Relaxed structures from a DFT study of Cl on O's site in BeO (P63mc)

They can include metastable forms and reference structures, such as a clean host or a free molecule. Learned potentials proposed many of the starting structures, and made any amorphous part.

A periodic cell (Be112ClO111, atomic moments summing to 0.6 μB), relaxed in r2SCAN:
224
Lattice="-1.3454 11.6517 -4.3705 -9.4179 6.991 4.3705 9.4179 -2.3303 8.741" pbc="T T T"
O -2.644 10.802 -2.781
O -4.074 13.283 -2.781
O -1.331 8.534 -2.72
O 0.061 10.836 -2.718
Be -1.336 10.083 -2.19
Be -3.188 12.141 -2.006
O 0.001 3.138 -0.594
O -1.343 5.451 -0.539
O -2.688 7.769 -0.53
O 0.003 7.773 -0.533
O -4.048 10.057 -0.464
O -1.343 10.103 -0.529
O 1.356 10.093 -0.531
O -5.423 12.439 -0.465
O -2.7 12.422 -0.453
O -6.726 14.761 -0.53
Be -0.004 1.552 -0.361
Be -1.351 3.906 -0.017
Be -2.692 6.225 -0.004
Be 0 6.227 -0.001
Be -4.041 8.528 0.014
Be -1.349 8.547 0
Be 1.349 8.544 0.003
Be -5.382 10.875 0.018
Be -2.705 10.856 0.039
Be 0.004 10.852 0.029
Be -6.744 13.209 0.013
Be -4.059 13.201 0.038
Be -1.346 13.203 0.016
Be -8.066 15.529 -0.006
Be -5.382 15.532 -0.002
Cl -0.033 1.534 1.648
O 2.704 6.23 1.646
O -6.716 8.549 1.64
O 1.345 8.554 1.649
O 4.039 8.55 1.644
O -8.064 10.883 1.639
O 2.691 10.88 1.649
O -8.059 15.519 1.65
O -4.038 3.903 1.652
O 1.364 3.938 1.66
O -1.349 3.957 1.653
O -5.383 6.216 1.652
O -2.699 6.236 1.652
O 0.004 6.236 1.655
O -4.037 8.538 1.671
O -1.345 8.551 1.656
O -5.387 10.872 1.675
O -2.688 10.867 1.682
O 0.003 10.871 1.666
O -9.418 13.205 1.651
O -6.735 13.208 1.67
O -4.04 13.209 1.68
O -1.336 13.207 1.659
O -5.378 15.533 1.653
Be -2.699 3.124 2.18
Be 2.706 3.117 2.2
Be -4.04 5.444 2.186
Be 4.044 5.445 2.191
Be -1.365 5.495 2.188
Be 1.37 5.492 2.189
Be -5.376 7.765 2.186
Be -2.694 7.78 2.192
Be 0.001 7.786 2.188
Be 2.692 7.779 2.177
Be -6.727 10.099 2.185
Be -4.04 10.094 2.196
Be -1.344 10.098 2.203
Be 1.353 10.102 2.197
Be 4.034 10.102 2.18
Be -8.074 12.435 2.185
Be -5.388 12.427 2.194
Be -2.69 12.427 2.193
Be 0.008 12.427 2.196
Be -9.415 14.754 2.184
Be -6.72 14.751 2.189
Be -4.039 14.757 2.197
Be -8.033 17.045 2.187
Be 1.596 0.633 2.291
Be 0.001 3.395 2.29
O 4.051 0.778 3.839
O -2.687 3.106 3.841
O 2.692 3.108 3.846
O 5.383 3.113 3.837
O -6.715 5.433 3.832
O -4.03 5.44 3.839
O 1.346 5.446 3.838
O 4.035 5.442 3.838
O -1.347 5.45 3.841
O -8.046 7.754 3.776
O -5.376 7.766 3.84
O -2.687 7.772 3.843
O -0.004 7.772 3.837
O 2.671 7.761 3.81
O 5.378 7.767 3.817
O -6.734 10.095 3.848
O -4.038 10.099 3.849
O -1.343 10.099 3.849
O 1.35 10.098 3.842
O 4.035 10.097 3.817
O -8.074 12.435 3.839
O -5.383 12.427 3.845
O -2.687 12.429 3.842
O 0.005 12.426 3.841
O -6.724 14.762 3.839
O -4.037 14.758 3.84
O 1.39 0.759 3.876
O 0.005 3.152 3.874
Be 4.014 8.534 4.346
Be 6.732 8.528 4.346
Be 4.044 -0.778 4.376
Be 2.719 1.561 4.404
Be 5.391 1.562 4.374
Be -1.365 3.898 4.397
Be 1.364 3.903 4.402
Be 4.044 3.895 4.378
Be -8.057 6.2 4.353
Be -5.372 6.21 4.369
Be -2.691 6.221 4.375
Be 0.001 6.224 4.377
Be 2.692 6.222 4.375
Be 5.379 6.23 4.394
Be -6.713 8.541 4.361
Be -4.028 8.548 4.371
Be -1.343 8.548 4.377
Be 1.343 8.546 4.373
Be -8.069 10.89 4.361
Be -5.379 10.878 4.377
Be -2.689 10.878 4.377
Be 0.007 10.873 4.379
Be 2.703 10.866 4.396
Be -6.722 13.211 4.368
Be -4.034 13.203 4.372
Be -1.341 13.201 4.372
Be 1.354 13.197 4.377
Be -5.379 15.538 4.371
Be -2.689 15.529 4.359
O 3.931 8.484 5.95
O 6.72 -0.767 5.999
O 2.702 1.556 6.036
O 5.383 1.56 6.02
O -1.349 3.886 6.034
O 1.35 3.881 6.035
O 4.038 3.884 6.023
O 6.725 3.893 6.021
O -5.362 6.209 6.025
O -2.687 6.216 6.025
O -0.004 6.211 6.025
O 2.673 6.194 6.022
O 5.37 6.221 6.032
O -6.672 8.534 6.03
O -4.017 8.55 6.022
O -1.346 8.548 6.025
O 1.318 8.539 6.021
O -5.379 10.878 6.028
O -2.69 10.88 6.026
O 0 10.876 6.024
O 2.693 10.862 6.034
O -4.034 13.204 6.019
O -1.342 13.202 6.019
O 1.352 13.199 6.024
O -2.688 15.525 5.999
Be 6.727 0.788 6.542
Be 8.067 3.122 6.549
Be 2.656 7.748 6.541
Be -4.037 14.755 6.55
Be -1.338 14.752 6.542
Be 4.046 0.776 6.568
Be 0.002 3.105 6.561
Be 2.701 3.109 6.567
Be 5.384 3.116 6.557
Be -4.024 5.43 6.556
Be -1.344 5.44 6.559
Be 1.343 5.434 6.561
Be 4.042 5.448 6.556
Be 6.712 5.46 6.555
Be -5.323 7.764 6.56
Be -2.679 7.772 6.555
Be -0.007 7.77 6.556
Be 5.336 7.884 6.602
Be 4.115 10.001 6.601
Be -4.028 10.105 6.56
Be -1.342 10.105 6.556
Be 1.357 10.098 6.554
Be -2.689 12.433 6.561
Be 0.006 12.426 6.555
Be 2.703 12.405 6.556
O 8.052 -1.565 8.125
O 4.045 0.774 8.214
O 6.736 0.796 8.186
O 0.003 3.103 8.204
O 2.697 3.1 8.21
O 5.385 3.11 8.207
O -4.033 5.437 8.202
O -1.344 5.439 8.207
O 1.345 5.436 8.211
O 4.033 5.427 8.21
O -2.689 7.773 8.201
O -0.002 7.769 8.209
O 2.687 7.765 8.202
O -1.349 10.106 8.204
O 1.334 10.101 8.209
O -2.691 12.437 8.21
O 0.003 12.43 8.206
O -1.326 14.757 8.186
Be 6.716 -0.762 8.717
Be 5.384 1.558 8.744
Be 1.351 3.876 8.73
Be 4.038 3.883 8.741
Be -2.693 6.22 8.729
Be 0.003 6.216 8.73
Be 2.7 6.218 8.73
Be -1.348 8.555 8.727
Be 1.353 8.551 8.728
Be -2.691 10.887 8.744
Be -0.002 10.877 8.738
Be -1.342 13.205 8.741
O 1.354 3.873 10.373
O 0.004 6.217 10.392
O -1.35 8.558 10.372
Be 2.7 3.095 10.92
Be -1.375 5.421 10.867
Be 1.379 5.419 10.871
Be 0 7.807 10.871

A periodic cell (Be52ClO51, charge +1), relaxed in HSE06:
104
Lattice="6.7271 6.991 0 -2.6908 9.3213 0 4.0363 2.3303 8.741" pbc="T T T"
O 0.007 6.207 1.649
O 1.335 8.544 1.649
Cl 6.728 8.546 1.615
O 1.365 3.927 1.654
O 4.028 3.865 1.651
O 2.697 6.225 1.651
O 5.344 6.18 1.654
O -1.317 8.508 1.653
O 3.991 8.541 1.652
O 0.049 10.86 1.655
O 2.711 10.878 1.651
O 5.37 10.926 1.652
O 4.024 13.223 1.651
Be 2.698 3.101 2.196
Be 4.009 5.393 2.189
Be 1.368 5.475 2.187
Be 0.02 7.73 2.19
Be 2.649 7.773 2.188
Be 1.398 10.096 2.185
Be 4.039 10.108 2.194
Be 2.691 12.429 2.187
Be 5.359 12.476 2.187
Be 4.03 14.757 2.193
Be 5.114 7.618 2.296
Be -1.079 9.941 2.298
Be 6.728 10.408 2.296
O 2.689 3.102 3.845
O 1.347 5.443 3.834
O 4.031 5.43 3.842
O 0.003 7.764 3.84
O 2.687 7.771 3.836
O 1.355 10.094 3.833
O 4.045 10.097 3.838
O 2.692 12.428 3.84
O 5.382 12.436 3.835
O 4.037 14.765 3.836
O 8.101 7.747 3.87
O 5.352 7.753 3.868
O 6.726 10.133 3.868
Be 1.359 3.902 4.392
Be 4.038 3.879 4.371
Be 2.685 6.222 4.37
Be 5.383 6.195 4.391
Be 1.344 8.544 4.38
Be 6.728 8.546 4.38
Be 4.015 8.555 4.401
Be 0.023 10.873 4.392
Be 2.696 10.87 4.365
Be 5.363 10.893 4.4
Be 4.039 13.21 4.366
Be 6.729 13.206 4.38
Be 5.385 15.51 4.403
O 4.037 3.884 6.038
O 2.684 6.227 6.01
O 5.392 6.217 6.018
O 1.342 8.548 6.025
O 4.033 8.547 6.031
O 6.728 8.547 6.014
O 9.419 8.535 6.019
O 2.693 10.863 6.007
O 5.376 10.88 6.031
O 8.067 10.884 6.019
O 4.048 13.209 6.008
O 6.732 13.206 6.025
O 5.381 15.527 6.035
Be 2.658 3.088 6.511
Be 4.034 5.478 6.506
Be 2.728 12.407 6.502
Be 2.685 7.777 6.559
Be 5.383 7.773 6.555
Be 8.069 7.76 6.556
Be 1.348 10.096 6.557
Be 4.037 10.097 6.56
Be 6.722 10.101 6.554
Be 5.39 12.432 6.558
Be 8.074 12.435 6.557
Be 4.038 14.753 6.561
Be 6.73 14.757 6.564
O 4.036 5.471 8.149
O 2.722 12.41 8.147
O 6.721 5.429 8.214
O 2.687 7.777 8.206
O 5.384 7.772 8.203
O 8.066 7.761 8.205
O 4.039 10.095 8.205
O 6.724 10.097 8.202
O 9.389 10.081 8.151
O 5.393 12.428 8.207
O 8.082 12.428 8.211
O 6.729 14.758 8.212
O 8.072 17.097 8.211
Be 4.037 3.883 8.338
Be 5.388 6.228 8.725
Be 4.038 8.545 8.734
Be 6.727 8.547 8.735
Be 9.405 8.532 8.725
Be 2.7 10.862 8.726
Be 5.381 10.874 8.734
Be 8.058 10.875 8.724
Be 4.053 13.199 8.727
Be 6.735 13.208 8.74
Be 9.414 13.224 8.726
Be 5.38 15.528 8.738
Be 8.068 15.541 8.74

A periodic cell (Be52ClO51, net moment 1 μB), relaxed in HSE06:
104
Lattice="6.7271 6.991 0 -2.6908 9.3213 0 4.0363 2.3303 8.741" pbc="T T T"
Be 1.365 8.538 0.012
Be 1.342 13.218 0.019
O 1.35 3.911 1.645
O 5.419 6.149 1.584
O -0.009 6.208 1.638
O 2.605 6.176 1.566
O -1.288 8.507 1.645
Cl 6.696 8.515 1.637
O 4.003 8.621 1.582
O 2.707 10.898 1.643
O 5.377 10.939 1.642
O 4.034 13.217 1.64
O 4.025 3.895 1.658
O 1.365 8.533 1.655
O 0.06 10.861 1.651
Be 2.711 3.118 2.185
Be 1.34 5.457 2.162
Be 3.997 5.557 2.223
Be 0.051 7.737 2.179
Be 2.784 7.683 2.223
Be 1.411 10.078 2.177
Be 4.041 10.118 2.169
Be 2.677 12.454 2.177
Be 5.359 12.475 2.178
Be 4.043 14.758 2.169
Be -1.089 9.954 2.278
Be 6.722 10.37 2.276
Be 4.894 7.489 2.359
O 2.686 3.098 3.838
O 1.348 5.447 3.822
O -0.003 7.763 3.837
O 1.357 10.1 3.831
O 4.047 10.097 3.826
O 2.696 12.425 3.835
O 5.38 12.439 3.83
O 4.035 14.765 3.826
O 4.027 5.393 3.897
O 8.112 7.746 3.862
O 2.652 7.789 3.893
O 5.377 7.766 3.905
O 6.73 10.141 3.861
Be 1.361 3.907 4.376
Be 4.038 3.864 4.371
Be 2.695 6.228 4.368
Be 5.373 6.201 4.385
Be 4.018 8.545 4.393
Be 6.731 8.547 4.373
Be 1.331 8.551 4.382
Be 0.024 10.874 4.379
Be 2.703 10.868 4.353
Be 5.366 10.891 4.384
Be 4.036 13.214 4.356
Be 6.731 13.209 4.367
Be 5.381 15.512 4.387
O 4.041 3.87 6.035
O 2.684 6.225 6.013
O 5.392 6.209 6.02
O 9.423 8.536 6.008
O 1.33 8.552 6.03
O 4.03 8.553 6.03
O 6.735 8.552 6.012
O 2.701 10.865 5.999
O 5.378 10.882 6.018
O 8.071 10.889 6.005
O 4.049 13.208 6.004
O 6.728 13.21 6.015
O 5.377 15.527 6.024
Be 2.664 3.09 6.505
Be 4.034 5.465 6.501
Be 2.681 7.778 6.548
Be 5.379 7.77 6.535
Be 8.073 7.761 6.547
Be 1.354 10.097 6.547
Be 6.726 10.105 6.544
Be 2.727 12.407 6.503
Be 8.073 12.442 6.545
Be 4.043 10.098 6.556
Be 5.391 12.431 6.554
Be 4.039 14.755 6.559
Be 6.724 14.762 6.563
O 4.033 5.461 8.142
O 9.395 10.084 8.127
O 2.725 12.412 8.143
O 6.724 5.431 8.211
O 2.687 7.778 8.196
O 5.369 7.759 8.17
O 8.069 7.763 8.182
O 4.051 10.097 8.2
O 6.728 10.099 8.178
O 5.395 12.429 8.202
O 8.078 12.447 8.184
O 6.723 14.768 8.209
O 8.091 17.094 8.186
Be 4.037 3.878 8.374
Be 5.383 6.221 8.718
Be 4.038 8.544 8.724
Be 6.71 8.537 8.702
Be 9.422 8.53 8.711
Be 2.712 10.863 8.723
Be 8.063 10.891 8.71
Be 4.058 13.2 8.731
Be 6.733 13.217 8.737
Be 9.413 13.224 8.716
Be 8.07 15.544 8.732

A periodic cell (Be52ClO51, charge -1), relaxed in HSE06:
104
Lattice="6.7271 6.991 0 -2.6908 9.3213 0 4.0363 2.3303 8.741" pbc="T T T"
Be 1.362 8.539 0.034
Be 1.339 13.216 0.04
O 2.544 6.149 1.527
O 1.34 3.903 1.639
O 5.472 6.14 1.56
O -0.024 6.207 1.634
O -1.294 8.5 1.643
Cl 6.703 8.517 1.638
O 1.312 8.568 1.634
O 4.027 8.668 1.559
O 0.048 10.862 1.646
O 2.707 10.894 1.639
O 5.382 10.944 1.638
O 1.334 13.152 1.636
O 4.033 13.204 1.637
Be 2.721 3.122 2.175
Be 1.326 5.45 2.151
Be 0.063 7.746 2.166
Be 1.406 10.066 2.165
Be 4.037 10.118 2.159
Be 2.659 12.452 2.166
Be 5.356 12.474 2.172
Be 4.042 14.749 2.16
Be 3.981 5.813 2.319
Be 2.989 7.544 2.317
Be -1.087 9.948 2.271
Be 6.721 10.364 2.272
Be 4.886 7.482 2.379
O 2.681 3.093 3.839
O 1.347 5.452 3.82
O -0.013 7.764 3.835
O 1.353 10.108 3.831
O 4.052 10.097 3.824
O 2.7 12.413 3.835
O 5.379 12.439 3.828
O 4.032 14.76 3.826
O 8.118 7.744 3.861
O 2.618 7.815 3.944
O 5.421 7.791 3.935
O 6.735 10.149 3.861
O 4.029 5.352 3.95
Be 2.706 10.861 4.346
Be 4.04 3.843 4.371
Be 1.366 3.915 4.371
Be 2.711 6.239 4.359
Be 5.36 6.21 4.369
Be 4.021 8.531 4.376
Be 1.312 8.562 4.382
Be 6.748 8.556 4.384
Be 0.025 10.874 4.373
Be 5.366 10.89 4.38
Be 4.031 13.212 4.351
Be 6.731 13.213 4.36
Be 5.374 15.51 4.381
O 4.041 3.855 6.046
O 2.682 6.225 6.017
O 5.392 6.209 6.018
O 9.421 8.535 6.006
O 1.317 8.556 6.037
O 4.031 8.554 6.028
O 6.746 8.559 6.022
O 2.702 10.861 5.997
O 5.379 10.883 6.016
O 8.073 10.892 6.002
O 4.045 13.207 6.002
O 6.725 13.211 6.009
O 5.371 15.527 6.021
Be 2.663 3.087 6.511
Be 4.033 5.459 6.493
Be 2.678 7.78 6.539
Be 5.379 7.769 6.526
Be 1.352 10.096 6.546
Be 2.725 12.402 6.506
Be 8.073 12.446 6.541
Be 8.074 7.76 6.557
Be 4.044 10.094 6.553
Be 6.729 10.109 6.552
Be 5.39 12.432 6.552
Be 4.033 14.756 6.558
Be 6.717 14.763 6.564
O 4.028 5.456 8.138
O 9.393 10.082 8.125
O 2.725 12.406 8.143
O 6.715 5.429 8.203
O 2.684 7.776 8.189
O 5.357 7.754 8.153
O 8.068 7.759 8.182
O 4.047 10.093 8.191
O 6.725 10.104 8.176
O 5.393 12.435 8.192
O 8.075 12.455 8.171
O 6.724 14.766 8.201
O 8.098 17.088 8.174
Be 4.033 3.873 8.379
Be 5.379 6.22 8.715
Be 4.035 8.543 8.721
Be 6.7 8.534 8.703
Be 9.425 8.522 8.722
Be 2.712 10.857 8.727
Be 8.059 10.897 8.721
Be 4.057 13.201 8.735
Be 6.731 13.217 8.739
Be 9.41 13.223 8.712
Be 8.067 15.541 8.731

A periodic cell (Be52ClO51, charge +1), relaxed in DD-RSH-CAM:
104
Lattice="6.7271 6.991 0 -2.6908 9.3213 0 4.0363 2.3303 8.741" pbc="T T T"
Cl 6.728 8.546 1.629
O 1.36 3.934 1.659
O 4.027 3.866 1.654
O 0.006 6.212 1.652
O 2.691 6.223 1.652
O 5.336 6.178 1.659
O -1.309 8.507 1.659
O 1.34 8.541 1.652
O 3.987 8.535 1.657
O 0.055 10.853 1.661
O 2.713 10.876 1.653
O 5.373 10.934 1.658
O 4.026 13.224 1.653
Be 2.699 3.101 2.193
Be 4.004 5.391 2.186
Be 1.366 5.478 2.188
Be 0.024 7.73 2.192
Be 2.648 7.769 2.19
Be 1.404 10.093 2.187
Be 4.04 10.108 2.196
Be 2.692 12.428 2.184
Be 5.358 12.48 2.188
Be 4.029 14.756 2.194
Be 5.1 7.608 2.302
Be -1.066 9.934 2.304
Be 6.727 10.423 2.303
O 2.689 3.102 3.843
O 1.348 5.445 3.835
O 4.03 5.428 3.84
O 0.004 7.762 3.842
O 2.685 7.771 3.838
O 1.357 10.094 3.834
O 4.044 10.099 3.84
O 2.692 12.428 3.837
O 5.38 12.439 3.837
O 4.036 14.764 3.838
O 5.346 7.749 3.868
O 8.107 7.745 3.869
O 6.727 10.139 3.869
Be 1.36 3.904 4.392
Be 4.038 3.878 4.365
Be 2.686 6.221 4.37
Be 5.381 6.192 4.391
Be 1.343 8.544 4.381
Be 6.727 8.545 4.385
Be 4.013 8.555 4.401
Be 0.026 10.874 4.392
Be 2.695 10.872 4.366
Be 5.364 10.895 4.401
Be 4.038 13.21 4.367
Be 6.729 13.206 4.381
Be 5.386 15.509 4.404
O 4.037 3.883 6.031
O 2.684 6.226 6.009
O 5.389 6.217 6.017
O 1.343 8.547 6.026
O 4.032 8.547 6.03
O 6.729 8.547 6.016
O 9.42 8.536 6.017
O 2.696 10.865 6.008
O 5.375 10.88 6.03
O 8.068 10.883 6.017
O 4.048 13.208 6.008
O 6.731 13.207 6.026
O 5.381 15.526 6.034
Be 2.659 3.088 6.505
Be 4.033 5.478 6.501
Be 2.728 12.408 6.496
Be 2.685 7.775 6.559
Be 5.383 7.773 6.553
Be 8.071 7.759 6.555
Be 1.349 10.096 6.554
Be 4.037 10.096 6.561
Be 6.721 10.102 6.554
Be 5.391 12.432 6.558
Be 8.073 12.435 6.555
Be 4.038 14.754 6.558
Be 6.731 14.757 6.564
O 4.036 5.467 8.139
O 9.395 10.084 8.14
O 2.718 12.414 8.137
O 6.72 5.429 8.211
O 2.688 7.777 8.207
O 5.384 7.771 8.201
O 8.067 7.759 8.204
O 4.038 10.097 8.206
O 6.724 10.097 8.202
O 5.392 12.428 8.207
O 8.083 12.427 8.211
O 6.728 14.759 8.213
O 8.071 17.099 8.211
Be 4.038 3.884 8.32
Be 5.387 6.229 8.724
Be 4.038 8.547 8.734
Be 6.726 8.546 8.733
Be 9.403 8.533 8.724
Be 2.7 10.865 8.725
Be 5.382 10.874 8.734
Be 8.058 10.873 8.723
Be 4.054 13.198 8.726
Be 6.735 13.208 8.74
Be 9.415 13.225 8.725
Be 5.379 15.527 8.74
Be 8.068 15.542 8.74

A periodic cell (Be52ClO51, net moment 1 μB), relaxed in DD-RSH-CAM:
104
Lattice="6.7271 6.991 0 -2.6908 9.3213 0 4.0363 2.3303 8.741" pbc="T T T"
Be 1.364 8.538 0.011
Be 1.342 13.217 0.018
O 1.347 3.916 1.647
O 5.416 6.147 1.585
O -0.009 6.21 1.639
O 2.603 6.175 1.566
O -1.286 8.507 1.647
Cl 6.7 8.519 1.637
O 4.001 8.62 1.584
O 2.708 10.896 1.643
O 5.379 10.942 1.644
O 4.034 13.217 1.641
O 4.024 3.889 1.656
O 1.361 8.534 1.654
O 0.061 10.856 1.653
Be 2.711 3.118 2.185
Be 1.341 5.46 2.16
Be 3.996 5.555 2.222
Be 0.05 7.736 2.179
Be 2.782 7.683 2.222
Be 1.412 10.078 2.177
Be 4.041 10.117 2.169
Be 2.677 12.451 2.176
Be 5.358 12.477 2.177
Be 4.041 14.757 2.169
Be -1.08 9.949 2.282
Be 6.723 10.382 2.28
Be 4.895 7.49 2.358
O 2.687 3.098 3.838
O 1.348 5.447 3.823
O -0.002 7.763 3.838
O 1.357 10.1 3.832
O 4.047 10.098 3.828
O 2.695 12.425 3.835
O 5.38 12.441 3.831
O 4.035 14.764 3.828
O 4.027 5.391 3.898
O 8.116 7.744 3.862
O 2.651 7.789 3.896
O 5.374 7.765 3.908
O 6.73 10.145 3.861
Be 1.361 3.908 4.377
Be 4.038 3.866 4.37
Be 2.695 6.228 4.369
Be 5.373 6.201 4.388
Be 1.333 8.55 4.382
Be 4.017 8.545 4.395
Be 6.729 8.546 4.375
Be 0.025 10.873 4.38
Be 2.702 10.869 4.352
Be 5.366 10.893 4.385
Be 4.036 13.213 4.356
Be 6.731 13.21 4.367
Be 5.382 15.511 4.388
O 4.041 3.87 6.035
O 2.684 6.226 6.013
O 5.391 6.209 6.02
O 9.423 8.536 6.007
O 1.331 8.552 6.03
O 4.029 8.553 6.031
O 6.735 8.551 6.013
O 2.701 10.866 5.999
O 5.378 10.883 6.019
O 8.072 10.888 6.005
O 4.049 13.207 6.004
O 6.728 13.21 6.015
O 5.378 15.526 6.025
Be 2.664 3.089 6.504
Be 4.033 5.466 6.499
Be 2.681 7.778 6.549
Be 5.379 7.77 6.535
Be 8.073 7.761 6.548
Be 1.354 10.097 6.547
Be 6.726 10.105 6.545
Be 2.727 12.407 6.5
Be 8.073 12.442 6.545
Be 4.043 10.098 6.555
Be 5.392 12.431 6.553
Be 4.038 14.754 6.557
Be 6.725 14.762 6.563
O 4.034 5.459 8.137
O 9.398 10.086 8.123
O 2.723 12.412 8.138
O 6.723 5.431 8.21
O 2.688 7.777 8.197
O 5.368 7.759 8.17
O 8.069 7.763 8.183
O 4.049 10.097 8.199
O 6.728 10.099 8.179
O 5.394 12.429 8.201
O 8.078 12.447 8.185
O 6.724 14.767 8.209
O 8.091 17.093 8.187
Be 4.037 3.879 8.362
Be 5.382 6.222 8.717
Be 4.038 8.545 8.723
Be 6.708 8.536 8.704
Be 9.422 8.529 8.712
Be 2.712 10.863 8.721
Be 8.063 10.891 8.711
Be 4.058 13.2 8.729
Be 6.733 13.216 8.736
Be 9.414 13.225 8.714
Be 8.07 15.543 8.731

A periodic cell (Be52ClO51, charge -1), relaxed in DD-RSH-CAM:
104
Lattice="6.7271 6.991 0 -2.6908 9.3213 0 4.0363 2.3303 8.741" pbc="T T T"
Be 1.357 8.541 0.032
Be 1.34 13.211 0.038
O 2.543 6.149 1.53
O 1.338 3.909 1.641
O 5.473 6.136 1.559
O -0.024 6.209 1.635
O -1.296 8.5 1.644
Cl 6.708 8.522 1.638
O 1.296 8.575 1.627
O 4.026 8.671 1.558
O 0.045 10.857 1.647
O 2.708 10.888 1.637
O 5.384 10.948 1.641
O 1.334 13.129 1.627
O 4.034 13.203 1.637
Be 1.328 5.454 2.148
Be 2.721 3.118 2.174
Be 0.058 7.748 2.162
Be 1.403 10.066 2.161
Be 4.037 10.117 2.157
Be 2.658 12.445 2.161
Be 5.356 12.476 2.169
Be 4.039 14.747 2.158
Be 3.982 5.82 2.321
Be 2.995 7.543 2.318
Be -1.079 9.941 2.274
Be 6.723 10.379 2.276
Be 4.891 7.485 2.377
O 2.683 3.093 3.841
O 1.348 5.453 3.822
O -0.01 7.763 3.835
O 1.355 10.106 3.831
O 4.051 10.098 3.827
O 2.699 12.415 3.834
O 5.378 12.44 3.828
O 4.033 14.76 3.828
O 8.122 7.741 3.861
O 2.622 7.812 3.948
O 5.417 7.79 3.94
O 6.734 10.153 3.861
O 4.03 5.356 3.954
Be 2.705 10.863 4.345
Be 4.031 13.212 4.35
Be 4.041 3.849 4.369
Be 1.366 3.915 4.371
Be 2.71 6.239 4.367
Be 5.363 6.21 4.377
Be 4.022 8.533 4.384
Be 1.319 8.559 4.381
Be 6.744 8.554 4.387
Be 0.026 10.873 4.373
Be 5.366 10.892 4.382
Be 6.731 13.214 4.359
Be 5.377 15.508 4.382
O 4.041 3.857 6.045
O 2.682 6.225 6.021
O 5.391 6.209 6.022
O 9.421 8.535 6.006
O 1.319 8.555 6.037
O 4.031 8.555 6.033
O 6.746 8.558 6.024
O 2.701 10.862 5.996
O 5.379 10.883 6.017
O 8.074 10.891 6.002
O 4.044 13.206 6
O 6.726 13.211 6.009
O 5.372 15.527 6.022
Be 2.664 3.086 6.51
Be 4.033 5.461 6.493
Be 2.679 7.78 6.541
Be 5.378 7.769 6.53
Be 1.351 10.094 6.546
Be 2.724 12.402 6.502
Be 5.389 12.433 6.55
Be 8.074 12.446 6.543
Be 8.074 7.76 6.56
Be 4.042 10.094 6.553
Be 6.729 10.109 6.554
Be 4.032 14.756 6.557
Be 6.719 14.764 6.563
O 4.028 5.454 8.134
O 9.396 10.084 8.12
O 2.721 12.406 8.136
O 6.712 5.427 8.202
O 2.685 7.775 8.19
O 5.357 7.755 8.155
O 8.068 7.758 8.184
O 4.043 10.092 8.189
O 6.723 10.105 8.178
O 5.392 12.437 8.189
O 8.075 12.455 8.171
O 6.728 14.764 8.198
O 8.098 17.086 8.173
Be 4.033 3.873 8.366
Be 5.378 6.221 8.713
Be 4.034 8.544 8.721
Be 6.698 8.534 8.708
Be 9.427 8.52 8.723
Be 2.711 10.856 8.725
Be 8.058 10.899 8.722
Be 4.056 13.2 8.732
Be 6.73 13.217 8.737
Be 9.41 13.224 8.711
Be 8.068 15.54 8.73
